Relaxed structures: CmPt2

Hydrostatic pressure was applied to CmPt2. The atoms and the lattice relaxed at each pressure.

CmPt2 (Fd-3m), spin-polarized, relaxed in PBEsol (our DFT code):
{"group": "Fd-3m", "origin": 2, "cell": {"a": 7.629}, "sites": [["Cm", "8a", 0.125, 0.125, 0.125], ["Pt", "16d", 0, 0, 0.5]]}

CmPt2 (Fd-3m), spin-polarized, relaxed in N12 (VASP):
{"group": "Fd-3m", "origin": 2, "cell": {"a": 7.669}, "sites": [["Cm", "8a", 0.125, 0.125, 0.125], ["Pt", "16d", 0, 0, 0.5]]}

CmPt2 (Fd-3m), spin-polarized, relaxed in LDA (our DFT code):
{"group": "Fd-3m", "origin": 2, "cell": {"a": 7.567}, "sites": [["Cm", "8a", 0.125, 0.125, 0.125], ["Pt", "16d", 0, 0, 0.5]]}

CmPt2 (Fd-3m), spin-polarized, relaxed in r2SCAN (our DFT code):
{"group": "Fd-3m", "origin": 2, "cell": {"a": 7.706}, "sites": [["Cm", "8a", 0.125, 0.125, 0.125], ["Pt", "16d", 0, 0, 0.5]]}

CmPt2 (Fd-3m), spin-polarized, relaxed in HSE06 (our DFT code):
{"group": "Fd-3m", "origin": 2, "cell": {"a": 7.705}, "sites": [["Cm", "8a", 0.125, 0.125, 0.125], ["Pt", "16d", 0, 0, 0.5]]}

CmPt2 (Fd-3m), at 3 GPa, spin-polarized, relaxed in PBEsol (our DFT code):
{"group": "Fd-3m", "origin": 2, "cell": {"a": 7.589}, "sites": [["Cm", "8a", 0.125, 0.125, 0.125], ["Pt", "16d", 0, 0, 0.5]]}

CmPt2 (Fd-3m), at 3 GPa, spin-polarized, relaxed in N12 (VASP):
{"group": "Fd-3m", "origin": 2, "cell": {"a": 7.624}, "sites": [["Cm", "8a", 0.125, 0.125, 0.125], ["Pt", "16d", 0, 0, 0.5]]}

CmPt2 (Fd-3m), at 3 GPa, spin-polarized, relaxed in r2SCAN (our DFT code):
{"group": "Fd-3m", "origin": 2, "cell": {"a": 7.663}, "sites": [["Cm", "8a", 0.125, 0.125, 0.125], ["Pt", "16d", 0, 0, 0.5]]}

CmPt2 (Fd-3m), at 3 GPa, spin-polarized, relaxed in HSE06 (our DFT code):
{"group": "Fd-3m", "origin": 2, "cell": {"a": 7.661}, "sites": [["Cm", "8a", 0.125, 0.125, 0.125], ["Pt", "16d", 0, 0, 0.5]]}

CmPt2 (Fd-3m), at 6 GPa, spin-polarized, relaxed in PBEsol (our DFT code):
{"group": "Fd-3m", "origin": 2, "cell": {"a": 7.552}, "sites": [["Cm", "8a", 0.125, 0.125, 0.125], ["Pt", "16d", 0, 0, 0.5]]}

CmPt2 (Fd-3m), at 6 GPa, spin-polarized, relaxed in N12 (VASP):
{"group": "Fd-3m", "origin": 2, "cell": {"a": 7.584}, "sites": [["Cm", "8a", 0.125, 0.125, 0.125], ["Pt", "16d", 0, 0, 0.5]]}

CmPt2 (Fd-3m), at 6 GPa, spin-polarized, relaxed in r2SCAN (our DFT code):
{"group": "Fd-3m", "origin": 2, "cell": {"a": 7.623}, "sites": [["Cm", "8a", 0.125, 0.125, 0.125], ["Pt", "16d", 0, 0, 0.5]]}

CmPt2 (Fd-3m), at 6 GPa, spin-polarized, relaxed in HSE06 (our DFT code):
{"group": "Fd-3m", "origin": 2, "cell": {"a": 7.621}, "sites": [["Cm", "8a", 0.125, 0.125, 0.125], ["Pt", "16d", 0, 0, 0.5]]}

CmPt2 (Fd-3m), at 12 GPa, spin-polarized, relaxed in PBEsol (our DFT code):
{"group": "Fd-3m", "origin": 2, "cell": {"a": 7.484}, "sites": [["Cm", "8a", 0.125, 0.125, 0.125], ["Pt", "16d", 0, 0, 0.5]]}

CmPt2 (Fd-3m), at 12 GPa, spin-polarized, relaxed in N12 (VASP):
{"group": "Fd-3m", "origin": 2, "cell": {"a": 7.511}, "sites": [["Cm", "8a", 0.125, 0.125, 0.125], ["Pt", "16d", 0, 0, 0.5]]}

CmPt2 (Fd-3m), at 12 GPa, spin-polarized, relaxed in LDA (our DFT code):
{"group": "Fd-3m", "origin": 2, "cell": {"a": 7.432}, "sites": [["Cm", "8a", 0.125, 0.125, 0.125], ["Pt", "16d", 0, 0, 0.5]]}

CmPt2 (Fd-3m), at 12 GPa, spin-polarized, relaxed in r2SCAN (our DFT code):
{"group": "Fd-3m", "origin": 2, "cell": {"a": 7.553}, "sites": [["Cm", "8a", 0.125, 0.125, 0.125], ["Pt", "16d", 0, 0, 0.5]]}

CmPt2 (Fd-3m), at 12 GPa, spin-polarized, relaxed in HSE06 (our DFT code):
{"group": "Fd-3m", "origin": 2, "cell": {"a": 7.549}, "sites": [["Cm", "8a", 0.125, 0.125, 0.125], ["Pt", "16d", 0, 0, 0.5]]}
